Relaxed structures: Mg2RuH4

In Mg2RuH4, one Mg atom in 16 was replaced by Li, Na or Sr. All runs used one cell of 56 atoms, in which the atoms and the lattice relaxed.

Mg2RuH4 (Cmcm), relaxed in r2SCAN:
{"group": "Cmcm", "cell": {"a": 6.974, "b": 8.359, "c": 4.79}, "sites": [["H", "8f", 0, 0.2785, 0.5156], ["H", "8g", 0.2405, 0.1125, 0.75], ["Mg", "8g", 0.2095, 0.1413, 0.25], ["Ru", "4c", 0, 0.1323, 0.75]]}

Mg2RuH4 (Cmcm), relaxed in PBEsol:
{"group": "Cmcm", "cell": {"a": 6.912, "b": 8.407, "c": 4.755}, "sites": [["H", "8f", 0, 0.2769, 0.5139], ["H", "8g", 0.2434, 0.1113, 0.75], ["Mg", "8g", 0.2123, 0.1409, 0.25], ["Ru", "4c", 0, 0.1307, 0.75]]}

Mg2RuH4 (Cmcm), relaxed in r2SCAN+D3(BJ):
{"group": "Cmcm", "cell": {"a": 6.897, "b": 8.319, "c": 4.758}, "sites": [["H", "8f", 0, 0.2787, 0.5142], ["H", "8g", 0.2429, 0.112, 0.75], ["Mg", "8g", 0.2116, 0.1409, 0.25], ["Ru", "4c", 0, 0.1317, 0.75]]}

Mg2RuH4 (Cmcm), relaxed in r2SCAN0:
{"group": "Cmcm", "cell": {"a": 6.938, "b": 8.314, "c": 4.765}, "sites": [["H", "8f", 0, 0.2785, 0.5163], ["H", "8g", 0.2406, 0.1137, 0.75], ["Mg", "8g", 0.2092, 0.1407, 0.25], ["Ru", "4c", 0, 0.1319, 0.75]]}

Mg2RuH4 (Cmcm), relaxed in HSE06:
{"group": "Cmcm", "cell": {"a": 6.956, "b": 8.354, "c": 4.776}, "sites": [["H", "8f", 0, 0.2783, 0.5161], ["H", "8g", 0.2411, 0.1131, 0.75], ["Mg", "8g", 0.2095, 0.1411, 0.25], ["Ru", "4c", 0, 0.1316, 0.75]]}

Li substituting for Mg in Mg2RuH4 (Cmcm), 1 in 16, relaxed in r2SCAN:
56
Lattice="-6.9895 -0.0103 -4.7528 6.9895 0.0103 -4.7528 -0.0126 -8.38 -4.7528" pbc="T T T"
Ru -0.023 -7.287 -13.091
H 0.041 -6.081 -11.959
Mg -1.38 -7.153 -10.694
Li 1.522 -7.211 -10.694
H 1.845 -5.181 -10.694
H -1.822 -5.125 -10.694
H -3.502 -6.536 -9.593
H 3.509 -6.497 -9.612
H -0.005 -2.346 -9.595
H 0.041 -6.081 -9.429
Mg 2.022 -5.422 -8.392
H -5.33 -7.467 -8.293
H 1.66 -7.457 -8.342
H -1.699 -7.434 -8.307
H 5.29 -7.424 -8.328
Ru -0.023 -7.287 -8.296
Mg -2.027 -5.379 -8.315
Mg 4.963 -5.368 -8.32
H 1.801 -3.255 -8.32
H -1.835 -3.244 -8.342
Ru -3.512 -3.085 -8.327
Ru 3.477 -3.075 -8.308
Mg -1.491 -1.184 -8.313
Mg 1.474 -1.171 -8.283
Mg -4.968 -5.432 -8.243
H -0.003 -6.026 -7.225
H -3.513 -1.845 -7.228
H 3.469 -1.841 -7.201
H -3.481 -6.507 -7.023
H 3.487 -6.525 -7.042
H -0.034 -2.365 -7.034
Mg -1.493 -7.173 -5.941
Mg 1.464 -7.179 -5.941
Ru -3.455 -5.253 -5.941
Ru 3.486 -5.289 -5.941
H -1.777 -5.084 -5.941
H 1.812 -5.13 -5.941
Mg -4.983 -3.017 -5.941
Mg -2.029 -2.987 -5.941
Mg 1.992 -3.009 -5.941
Mg 4.947 -2.987 -5.941
Ru -0.035 -1.122 -5.941
H -5.322 -0.952 -5.941
H -1.709 -0.919 -5.941
H 1.637 -0.934 -5.941
H 5.302 -0.929 -5.941
H -0.034 -2.365 -4.848
H -0.003 -6.026 -4.657
H -3.513 -1.845 -4.654
H 3.469 -1.841 -4.681
H 1.801 -3.255 -3.562
Mg -1.491 -1.184 -3.569
Mg 1.474 -1.171 -3.6
H -1.835 -3.244 -3.54
H -0.005 -2.346 -2.287
Ru -0.009 -1.108 -1.188

Li substituting for Mg in Mg2RuH4 (Cmcm), 1 in 16, relaxed in PBEsol:
56
Lattice="-6.9313 -0.0094 -4.7156 6.9313 0.0094 -4.7156 -0.0113 -8.42 -4.7156" pbc="T T T"
Ru -0.02 -7.332 -12.985
H 0.059 -6.135 -11.839
Mg -1.398 -7.197 -10.61
Li 1.513 -7.238 -10.61
H 1.81 -5.202 -10.61
H -1.787 -5.137 -10.61
H -3.469 -6.557 -9.514
H 3.466 -6.524 -9.541
H -0.005 -2.346 -9.508
H 0.059 -6.135 -9.381
H 1.665 -7.501 -8.294
H 5.228 -7.468 -8.258
Mg 1.989 -5.443 -8.318
Mg 4.943 -5.392 -8.256
H -1.799 -3.27 -8.27
H 1.767 -3.283 -8.252
Ru -3.482 -3.115 -8.262
H -5.266 -7.51 -8.211
H -1.703 -7.478 -8.247
Ru -0.02 -7.332 -8.235
Mg -4.943 -5.452 -8.186
Mg -1.988 -5.401 -8.249
Ru 3.449 -3.105 -8.243
Mg -1.495 -1.185 -8.249
Mg 1.476 -1.174 -8.22
H 0 -6.06 -7.167
H -3.488 -1.868 -7.163
H 3.444 -1.86 -7.14
H -3.466 -6.534 -6.964
H 3.463 -6.547 -6.99
H -0.029 -2.361 -6.988
Mg -1.494 -7.211 -5.894
Mg 1.467 -7.218 -5.894
Ru -3.428 -5.265 -5.894
Ru 3.459 -5.299 -5.894
H -1.744 -5.102 -5.894
H 1.779 -5.143 -5.894
Mg -4.962 -3.037 -5.894
Mg -1.994 -3.004 -5.894
Mg 1.959 -3.02 -5.894
Mg 4.927 -3.005 -5.894
Ru -0.034 -1.112 -5.894
H -5.257 -0.947 -5.894
H -1.714 -0.915 -5.894
H 1.641 -0.908 -5.894
H 5.24 -0.923 -5.894
H -0.029 -2.361 -4.8
H 0 -6.06 -4.622
H -3.488 -1.868 -4.626
H 3.444 -1.86 -4.648
Mg 1.476 -1.174 -3.569
H -1.799 -3.27 -3.519
H 1.767 -3.283 -3.537
Mg -1.495 -1.185 -3.54
H -0.005 -2.346 -2.281
Ru -0.008 -1.102 -1.179

Li substituting for Mg in Mg2RuH4 (Cmcm), 1 in 16, relaxed in r2SCAN+D3(BJ):
56
Lattice="-6.9127 -0.0077 -4.7188 6.9127 0.0077 -4.7188 -0.0095 -8.3357 -4.7188" pbc="T T T"
Ru -0.02 -7.253 -12.996
H 0.042 -6.048 -11.864
Li 1.518 -7.172 -10.617
Mg -1.383 -7.119 -10.617
H 1.807 -5.152 -10.617
H -1.783 -5.092 -10.617
H -3.46 -6.504 -9.518
H 3.466 -6.471 -9.537
H -0.004 -2.336 -9.519
H 0.042 -6.048 -9.37
H 1.66 -7.421 -8.284
H 5.218 -7.392 -8.266
Mg 1.989 -5.39 -8.33
Mg -1.989 -5.346 -8.254
Mg 4.924 -5.339 -8.262
H -1.796 -3.23 -8.279
H 1.767 -3.242 -8.259
Ru -3.472 -3.071 -8.267
Mg -1.488 -1.173 -8.253
H -5.252 -7.429 -8.232
H -1.694 -7.4 -8.25
Ru -0.02 -7.253 -8.239
Mg -4.923 -5.398 -8.186
Ru 3.441 -3.063 -8.249
Mg 1.474 -1.16 -8.223
H 0 -5.991 -7.17
H -3.475 -1.833 -7.168
H 3.435 -1.83 -7.142
H -3.446 -6.479 -6.979
H 3.453 -6.496 -6.998
H -0.029 -2.35 -6.989
Mg -1.49 -7.142 -5.899
Mg 1.464 -7.146 -5.899
Ru 3.451 -5.26 -5.899
Ru -3.419 -5.226 -5.899
H -1.743 -5.058 -5.899
H 1.779 -5.101 -5.899
Mg -4.943 -3.005 -5.899
Mg -1.995 -2.974 -5.899
Mg 1.959 -2.995 -5.899
Mg 4.909 -2.977 -5.899
Ru -0.031 -1.106 -5.899
H -5.245 -0.94 -5.899
H -1.704 -0.907 -5.899
H 1.638 -0.916 -5.899
H 5.229 -0.922 -5.899
H -0.029 -2.35 -4.808
H 3.435 -1.83 -4.655
H 0 -5.991 -4.627
H -3.475 -1.833 -4.629
Mg 1.474 -1.16 -3.574
H -1.796 -3.23 -3.518
H 1.767 -3.242 -3.538
Mg -1.488 -1.173 -3.544
H -0.003 -2.336 -2.278
Ru -0.007 -1.097 -1.18

Na substituting for Mg in Mg2RuH4 (Cmcm), 1 in 16, relaxed in r2SCAN:
56
Lattice="-7.0113 -0.0548 -4.7669 7.0113 0.0548 -4.7669 -0.0671 -8.4406 -4.7669" pbc="T T T"
Ru -0.059 -7.33 -13.155
H 0.018 -6.121 -12.023
Na 1.75 -7.427 -10.725
Mg -1.373 -7.198 -10.725
H -1.856 -5.161 -10.725
H 1.863 -5.135 -10.725
H -3.524 -6.585 -9.628
H 3.56 -6.428 -9.625
H -0.056 -2.364 -9.623
H 0.018 -6.121 -9.428
H -5.379 -7.577 -8.374
H 5.279 -7.407 -8.369
Mg -2.04 -5.401 -8.351
Mg 2.008 -5.442 -8.407
H -1.884 -3.264 -8.393
Ru -3.561 -3.136 -8.36
H -1.732 -7.461 -8.316
H 1.633 -7.522 -8.31
Ru -0.059 -7.33 -8.296
Mg -5.003 -5.497 -8.277
Mg 4.972 -5.346 -8.333
H 1.774 -3.285 -8.348
Ru 3.451 -3.081 -8.324
Mg -1.532 -1.183 -8.341
Mg 1.406 -1.22 -8.327
H -3.566 -1.887 -7.269
H -0.026 -6.08 -7.218
H 3.423 -1.841 -7.223
H -3.451 -6.483 -7.059
H 3.487 -6.53 -7.056
H -0.123 -2.417 -7.066
Mg -1.5 -7.187 -5.959
Mg 1.44 -7.24 -5.959
Ru 3.474 -5.291 -5.959
Ru -3.453 -5.237 -5.959
H 1.795 -5.17 -5.959
H -1.776 -5.073 -5.959
Mg -5.034 -3.071 -5.959
Mg 1.95 -3.065 -5.959
Mg -2.07 -2.995 -5.959
Mg 4.916 -2.959 -5.959
Ru -0.106 -1.19 -5.959
H 1.565 -1.116 -5.959
H -5.383 -1.024 -5.959
H -1.771 -0.915 -5.959
H 5.284 -0.879 -5.959
H -0.123 -2.417 -4.851
H -0.026 -6.08 -4.7
H 3.423 -1.841 -4.694
H -3.566 -1.887 -4.648
H 1.774 -3.285 -3.569
Mg -1.532 -1.183 -3.576
Mg 1.406 -1.22 -3.591
H -1.884 -3.264 -3.524
H -0.056 -2.364 -2.294
Ru -0.047 -1.129 -1.192

Na substituting for Mg in Mg2RuH4 (Cmcm), 1 in 16, relaxed in PBEsol:
56
Lattice="-6.9547 -0.0551 -4.7324 6.9547 0.0551 -4.7324 -0.0666 -8.4791 -4.7324" pbc="T T T"
Ru -0.058 -7.377 -13.06
H 0.037 -6.175 -11.917
Na 1.75 -7.464 -10.648
Mg -1.391 -7.238 -10.648
H -1.821 -5.17 -10.648
H 1.831 -5.165 -10.648
H -3.486 -6.607 -9.554
H 3.533 -6.449 -9.55
H -0.062 -2.362 -9.546
H 0.037 -6.175 -9.379
H -5.318 -7.624 -8.32
H -1.737 -7.504 -8.264
H 5.218 -7.449 -8.299
Mg 1.979 -5.464 -8.339
Mg -2.001 -5.42 -8.29
Mg 4.954 -5.365 -8.274
H -1.851 -3.286 -8.319
H 1.739 -3.311 -8.284
Ru -3.534 -3.161 -8.298
Ru 3.421 -3.106 -8.265
Mg -1.541 -1.182 -8.283
Mg 1.408 -1.223 -8.267
H 1.637 -7.569 -8.244
Ru -0.058 -7.377 -8.236
Mg -4.976 -5.519 -8.225
H -0.025 -6.112 -7.166
H -3.546 -1.907 -7.206
H 3.395 -1.858 -7.165
H 3.468 -6.552 -7.01
H -3.422 -6.504 -7.013
H -0.116 -2.41 -7.024
Mg 1.446 -7.28 -5.916
Mg -1.504 -7.222 -5.915
Ru -3.425 -5.252 -5.916
Ru 3.449 -5.304 -5.916
H 1.764 -5.188 -5.915
H -1.742 -5.087 -5.916
Mg -5.015 -3.091 -5.916
Mg 1.915 -3.08 -5.916
Mg -2.043 -3.009 -5.916
Mg 4.891 -2.972 -5.916
Ru -0.104 -1.178 -5.916
H 1.57 -1.103 -5.916
H -5.324 -1.018 -5.915
H -1.777 -0.905 -5.916
H 5.219 -0.865 -5.916
H -0.116 -2.41 -4.807
H -0.025 -6.112 -4.665
H 3.395 -1.858 -4.666
H -3.546 -1.907 -4.625
Mg 1.408 -1.223 -3.564
H -1.851 -3.286 -3.512
H 1.739 -3.311 -3.547
Mg -1.541 -1.182 -3.548
H -0.062 -2.362 -2.285
Ru -0.051 -1.119 -1.183

Na substituting for Mg in Mg2RuH4 (Cmcm), 1 in 16, relaxed in r2SCAN+D3(BJ):
56
Lattice="-6.9333 -0.0535 -4.7327 6.9333 0.0535 -4.7327 -0.0651 -8.3973 -4.7327" pbc="T T T"
Ru -0.055 -7.297 -13.057
H 0.023 -6.089 -11.925
Na 1.746 -7.395 -10.649
Mg -1.376 -7.163 -10.649
H -1.816 -5.126 -10.649
H 1.825 -5.112 -10.649
H -3.48 -6.555 -9.553
H 3.524 -6.399 -9.548
H -0.058 -2.352 -9.546
H 0.023 -6.089 -9.372
H -5.298 -7.544 -8.312
H 1.635 -7.491 -8.252
H -1.726 -7.426 -8.262
H 5.207 -7.372 -8.303
Mg -1.999 -5.367 -8.29
Mg 1.975 -5.414 -8.347
Mg 4.935 -5.313 -8.274
H 1.736 -3.275 -8.285
H -1.847 -3.249 -8.329
Ru -3.522 -3.123 -8.299
Ru 3.411 -3.07 -8.265
Mg -1.533 -1.17 -8.282
Mg 1.402 -1.212 -8.266
Ru -0.055 -7.297 -8.24
Mg -4.958 -5.468 -8.218
H -0.021 -6.047 -7.162
H -3.53 -1.876 -7.209
H 3.386 -1.828 -7.166
H -3.409 -6.453 -7.016
H 3.453 -6.502 -7.011
H -0.12 -2.401 -7.023
Mg -1.493 -7.153 -5.916
Mg 1.443 -7.21 -5.916
Ru 3.438 -5.261 -5.916
Ru -3.415 -5.209 -5.916
H 1.762 -5.143 -5.916
H -1.739 -5.042 -5.916
Mg -4.997 -3.062 -5.916
Mg 1.911 -3.055 -5.916
Mg -2.04 -2.981 -5.916
Mg 4.874 -2.945 -5.916
Ru -0.105 -1.175 -5.916
H 1.562 -1.106 -5.916
H -5.308 -1.014 -5.916
H -1.77 -0.901 -5.916
H 5.207 -0.866 -5.916
H -0.12 -2.401 -4.809
H -0.021 -6.047 -4.669
H 3.386 -1.828 -4.666
H -3.53 -1.876 -4.623
Mg -1.533 -1.17 -3.55
Mg 1.402 -1.212 -3.566
H 1.736 -3.275 -3.547
H -1.847 -3.249 -3.503
H -0.058 -2.352 -2.286
Ru -0.048 -1.117 -1.183

Na substituting for Mg in Mg2RuH4 (Cmcm), 1 in 16, relaxed in HSE06:
56
Lattice="-7.021 -0.0553 -4.7349 7.021 0.0553 -4.7349 -0.0677 -8.4555 -4.7349" pbc="T T T"
Ru -0.059 -7.34 -13.069
H 0.01 -6.108 -11.969
Na 1.757 -7.445 -10.653
Mg -1.387 -7.207 -10.653
H -1.862 -5.185 -10.653
H 1.871 -5.169 -10.653
H -3.525 -6.605 -9.552
H -0.057 -2.378 -9.57
H 3.57 -6.449 -9.547
H 0.01 -6.108 -9.338
H -5.388 -7.574 -8.333
H -1.731 -7.459 -8.266
H 5.29 -7.404 -8.306
Mg -2.058 -5.398 -8.294
Mg 2.032 -5.44 -8.35
Mg 4.963 -5.343 -8.278
H 1.779 -3.274 -8.292
H -1.89 -3.249 -8.335
Ru -3.566 -3.122 -8.304
Ru 3.455 -3.067 -8.268
Mg -1.543 -1.188 -8.287
Mg 1.417 -1.224 -8.274
H 1.633 -7.518 -8.239
Ru -0.059 -7.34 -8.238
Mg -4.989 -5.496 -8.222
H -0.032 -6.088 -7.174
H -3.572 -1.881 -7.206
H 3.426 -1.836 -7.158
H 3.496 -6.55 -7.02
H -3.451 -6.505 -7.025
H -0.125 -2.434 -7.005
Mg 1.452 -7.25 -5.919
Mg -1.512 -7.197 -5.919
Ru -3.455 -5.266 -5.919
Ru 3.48 -5.316 -5.919
H 1.801 -5.195 -5.919
H -1.78 -5.098 -5.919
Mg -5.021 -3.089 -5.919
Mg 1.971 -3.079 -5.919
Mg -2.09 -3.013 -5.919
Mg 4.905 -2.973 -5.919
Ru -0.108 -1.199 -5.919
H 1.561 -1.13 -5.919
H -5.393 -1.042 -5.919
H -1.773 -0.939 -5.919
H 5.294 -0.897 -5.919
H -0.125 -2.434 -4.832
H -0.032 -6.088 -4.663
H 3.426 -1.836 -4.679
H -3.572 -1.881 -4.631
Mg -1.543 -1.188 -3.551
Mg 1.417 -1.224 -3.563
H 1.779 -3.274 -3.545
H -1.89 -3.249 -3.502
H -0.057 -2.378 -2.267
Ru -0.048 -1.135 -1.184

Sr substituting for Mg in Mg2RuH4 (Cmcm), 1 in 16, relaxed in r2SCAN:
56
Lattice="-7.0571 -0.1178 -4.8109 7.0571 0.1178 -4.8109 -0.1447 -8.4525 -4.8109" pbc="T T T"
Ru -0.056 -7.347 -13.256
H 0.108 -6.209 -12.053
Sr 2.017 -7.71 -10.824
Mg -1.403 -7.214 -10.824
H -1.897 -5.177 -10.824
H 1.892 -5.162 -10.824
H -3.546 -6.62 -9.7
H -0.195 -2.342 -9.711
H 3.662 -6.323 -9.648
H 0.108 -6.209 -9.596
H -5.421 -7.72 -8.509
Mg -2.078 -5.364 -8.457
H -1.989 -3.212 -8.5
Mg 1.269 -1.302 -8.473
H -1.725 -7.406 -8.426
Ru -0.056 -7.347 -8.393
H 5.333 -7.288 -8.412
Mg -5.04 -5.521 -8.413
Mg 2.017 -5.403 -8.425
Mg 4.98 -5.247 -8.381
H 1.722 -3.292 -8.436
Ru -3.661 -3.132 -8.442
Ru 3.397 -3.014 -8.396
Mg -1.595 -1.137 -8.411
H 1.636 -7.602 -8.329
H 0.002 -6.075 -7.319
H -3.673 -1.914 -7.316
H 3.326 -1.776 -7.272
H -3.395 -6.441 -7.19
H -0.295 -2.424 -7.154
H 3.511 -6.502 -7.138
Mg 1.427 -7.303 -6.014
Mg -1.436 -7.114 -6.014
Ru -3.468 -5.257 -6.014
Ru 3.48 -5.285 -6.014
H 1.798 -5.226 -6.014
H -1.796 -5.028 -6.014
Mg -5.099 -3.144 -6.014
Mg 1.918 -3.145 -6.014
Mg -2.182 -2.975 -6.014
Mg 4.846 -2.872 -6.014
H 1.423 -1.363 -6.014
Ru -0.212 -1.224 -6.014
H -5.518 -1.129 -6.014
H -1.866 -0.862 -6.014
H 5.24 -0.726 -6.014
H -0.295 -2.424 -4.874
H 3.326 -1.776 -4.755
H 0.002 -6.075 -4.708
H -3.673 -1.914 -4.711
H 1.722 -3.292 -3.592
Mg 1.269 -1.302 -3.555
Mg -1.595 -1.137 -3.617
H -1.989 -3.212 -3.527
H -0.195 -2.342 -2.316
Ru -0.135 -1.108 -1.203

Sr substituting for Mg in Mg2RuH4 (Cmcm), 1 in 16, relaxed in PBEsol:
56
Lattice="-6.9772 -0.1145 -4.7757 6.9772 0.1145 -4.7757 -0.1383 -8.507 -4.7757" pbc="T T T"
Ru -0.055 -7.409 -13.158
H 0.111 -6.268 -11.949
Sr 1.977 -7.72 -10.745
Mg -1.424 -7.267 -10.745
H -1.85 -5.189 -10.745
H 1.843 -5.198 -10.745
H -3.494 -6.647 -9.622
H 3.618 -6.356 -9.572
H -0.187 -2.342 -9.636
H 0.111 -6.268 -9.541
H -5.338 -7.776 -8.447
H -1.73 -7.472 -8.35
H 5.248 -7.358 -8.365
Mg -4.996 -5.554 -8.352
Mg -2.022 -5.395 -8.394
Mg 1.982 -5.439 -8.363
H -1.936 -3.251 -8.416
H 1.683 -3.327 -8.368
Ru -3.615 -3.169 -8.377
Mg 1.278 -1.303 -8.399
Mg -1.604 -1.143 -8.352
H 1.639 -7.662 -8.268
Ru -0.055 -7.409 -8.333
Mg 4.955 -5.281 -8.321
Ru 3.363 -3.055 -8.338
H 0.003 -6.13 -7.26
H -3.634 -1.941 -7.255
H 3.298 -1.815 -7.213
H -3.359 -6.47 -7.143
H 3.484 -6.532 -7.093
H -0.265 -2.416 -7.11
Mg 1.436 -7.349 -5.97
Mg -1.442 -7.169 -5.97
Ru -3.433 -5.28 -5.97
Ru 3.444 -5.307 -5.97
H 1.757 -5.249 -5.97
H -1.754 -5.054 -5.97
Mg -5.07 -3.163 -5.97
Mg 1.875 -3.159 -5.97
Mg -2.141 -2.998 -5.97
Mg 4.813 -2.899 -5.97
H 1.443 -1.33 -5.97
Ru -0.201 -1.208 -5.97
H -5.429 -1.111 -5.97
H -1.864 -0.865 -5.97
H 5.16 -0.724 -5.97
H -0.265 -2.416 -4.829
H 0.003 -6.13 -4.679
H -3.634 -1.941 -4.684
H 3.298 -1.815 -4.726
H 1.683 -3.327 -3.571
Mg -1.604 -1.143 -3.587
H -1.936 -3.251 -3.524
Mg 1.278 -1.303 -3.54
H -0.187 -2.342 -2.303
Ru -0.131 -1.099 -1.194

Sr substituting for Mg in Mg2RuH4 (Cmcm), 1 in 16, relaxed in r2SCAN+D3(BJ):
56
Lattice="-6.9722 -0.12 -4.7762 6.9722 0.12 -4.7762 -0.1464 -8.4065 -4.7762" pbc="T T T"
Ru -0.048 -7.31 -13.155
H 0.13 -6.179 -11.951
Sr 2.064 -7.718 -10.746
Mg -1.385 -7.165 -10.746
H 1.856 -5.154 -10.746
H -1.852 -5.131 -10.746
H -3.496 -6.588 -9.624
H 3.635 -6.284 -9.568
H -0.211 -2.328 -9.636
H 0.13 -6.179 -9.542
H -5.332 -7.695 -8.448
H -1.713 -7.364 -8.381
Mg 1.984 -5.385 -8.377
Mg -2.029 -5.323 -8.398
H 1.672 -3.29 -8.376
H -1.959 -3.194 -8.438
Ru -3.628 -3.121 -8.38
Mg 1.249 -1.3 -8.409
H 1.64 -7.575 -8.268
Ru -0.048 -7.31 -8.338
H 5.259 -7.244 -8.336
Mg -4.988 -5.504 -8.339
Mg 4.944 -5.203 -8.318
Ru 3.344 -3.001 -8.337
Mg -1.606 -1.117 -8.347
H 0.01 -6.033 -7.27
H -3.644 -1.904 -7.254
H 3.272 -1.758 -7.217
H 3.477 -6.468 -7.092
H -3.337 -6.404 -7.149
H -0.302 -2.409 -7.109
Mg 1.442 -7.274 -5.97
Mg -1.41 -7.059 -5.97
Ru 3.442 -5.251 -5.97
Ru -3.424 -5.227 -5.97
H 1.763 -5.205 -5.97
H -1.754 -4.98 -5.97
Mg -5.074 -3.144 -5.97
Mg 1.855 -3.149 -5.97
Mg -2.166 -2.95 -5.97
Mg 4.785 -2.85 -5.97
H 1.408 -1.366 -5.97
Ru -0.216 -1.209 -5.97
H -5.449 -1.127 -5.97
H -1.868 -0.835 -5.97
H 5.144 -0.693 -5.97
H -0.302 -2.409 -4.832
H 0.01 -6.033 -4.67
H -3.644 -1.904 -4.686
H 3.272 -1.758 -4.724
H 1.672 -3.29 -3.564
Mg -1.606 -1.117 -3.594
H -1.959 -3.194 -3.503
Mg 1.249 -1.3 -3.531
H -0.211 -2.328 -2.305
Ru -0.147 -1.093 -1.194

Sr substituting for Mg in Mg2RuH4 (Cmcm), 1 in 16, relaxed in r2SCAN0:
56
Lattice="-7.0218 -0.1166 -4.7867 7.0218 0.1166 -4.7867 -0.1434 -8.4059 -4.7867" pbc="T T T"
Ru -0.053 -7.308 -13.189
H 0.107 -6.168 -11.999
Sr 2.02 -7.682 -10.77
Mg -1.385 -7.177 -10.77
H -1.884 -5.159 -10.77
H 1.885 -5.15 -10.77
H -3.527 -6.584 -9.653
H -0.194 -2.328 -9.664
H 3.649 -6.292 -9.605
H 0.107 -6.168 -9.541
H -5.389 -7.667 -8.465
H -1.983 -3.179 -8.459
H -1.713 -7.349 -8.386
Ru -0.053 -7.308 -8.351
H 5.308 -7.233 -8.367
Mg -5.011 -5.488 -8.368
Mg 2.011 -5.371 -8.386
Mg -2.07 -5.327 -8.414
H 1.708 -3.266 -8.399
Ru -3.645 -3.115 -8.4
Ru 3.376 -2.999 -8.354
Mg 1.259 -1.292 -8.432
Mg -1.585 -1.122 -8.364
H 1.633 -7.551 -8.289
Mg 4.951 -5.21 -8.339
H 0.005 -6.043 -7.284
H -3.657 -1.9 -7.283
H 3.303 -1.766 -7.237
H 3.495 -6.467 -7.1
H -3.373 -6.408 -7.148
H -0.297 -2.413 -7.113
Mg 1.421 -7.271 -5.983
Mg -1.424 -7.078 -5.983
Ru 3.463 -5.256 -5.983
Ru -3.449 -5.229 -5.983
H 1.79 -5.21 -5.983
H -1.783 -5.009 -5.983
Mg -5.069 -3.134 -5.983
Mg 1.911 -3.135 -5.983
Mg -2.173 -2.961 -5.983
Mg 4.819 -2.861 -5.983
H 1.412 -1.367 -5.983
Ru -0.212 -1.216 -5.983
H -5.492 -1.138 -5.983
H -1.861 -0.866 -5.983
H 5.209 -0.733 -5.983
H -0.297 -2.413 -4.854
H 0.005 -6.043 -4.683
H -3.657 -1.9 -4.684
H 3.303 -1.766 -4.729
H 1.708 -3.266 -3.568
Mg -1.585 -1.122 -3.602
H -1.983 -3.179 -3.507
Mg 1.259 -1.292 -3.535
H -0.194 -2.328 -2.302
Ru -0.136 -1.1 -1.197

Sr substituting for Mg in Mg2RuH4 (Cmcm), 1 in 16, relaxed in HSE06:
56
Lattice="-7.0297 -0.1154 -4.7976 7.0297 0.1154 -4.7976 -0.1413 -8.4536 -4.7976" pbc="T T T"
Ru -0.055 -7.354 -13.22
H 0.105 -6.209 -12.025
Sr 2.006 -7.702 -10.795
Mg -1.397 -7.218 -10.795
H -1.881 -5.18 -10.795
H 1.88 -5.17 -10.795
H -3.53 -6.616 -9.676
H -0.19 -2.337 -9.687
H 3.649 -6.325 -9.626
H 0.105 -6.209 -9.564
H -5.393 -7.715 -8.485
H -1.973 -3.21 -8.471
H -1.724 -7.402 -8.401
Ru -0.055 -7.354 -8.37
H 5.306 -7.287 -8.391
Mg -5.02 -5.519 -8.389
Mg -2.067 -5.362 -8.434
Mg 2.01 -5.403 -8.403
Mg 4.963 -5.246 -8.358
H 1.709 -3.291 -8.415
Ru -3.645 -3.139 -8.418
Ru 3.385 -3.023 -8.374
Mg 1.269 -1.299 -8.448
Mg -1.588 -1.136 -8.386
H 1.637 -7.6 -8.307
H 0.001 -6.08 -7.302
H -3.658 -1.916 -7.3
H 3.315 -1.785 -7.255
H -3.381 -6.44 -7.166
H 3.5 -6.501 -7.115
H -0.288 -2.422 -7.129
Mg 1.423 -7.305 -5.997
Mg -1.433 -7.119 -5.997
Ru -3.455 -5.254 -5.997
Ru 3.467 -5.281 -5.997
H 1.785 -5.23 -5.997
H -1.781 -5.033 -5.997
Mg -5.078 -3.144 -5.997
Mg 1.911 -3.146 -5.997
Mg -2.17 -2.977 -5.997
Mg 4.83 -2.876 -5.997
H 1.427 -1.356 -5.997
Ru -0.208 -1.218 -5.997
H -5.489 -1.129 -5.997
H -1.864 -0.871 -5.997
H 5.213 -0.735 -5.997
H -0.288 -2.422 -4.865
H 0.001 -6.08 -4.692
H -3.658 -1.916 -4.694
H 3.315 -1.785 -4.739
H 1.709 -3.291 -3.579
Mg -1.588 -1.136 -3.608
H -1.973 -3.21 -3.523
Mg 1.269 -1.299 -3.546
H -0.19 -2.337 -2.307
Ru -0.133 -1.102 -1.199
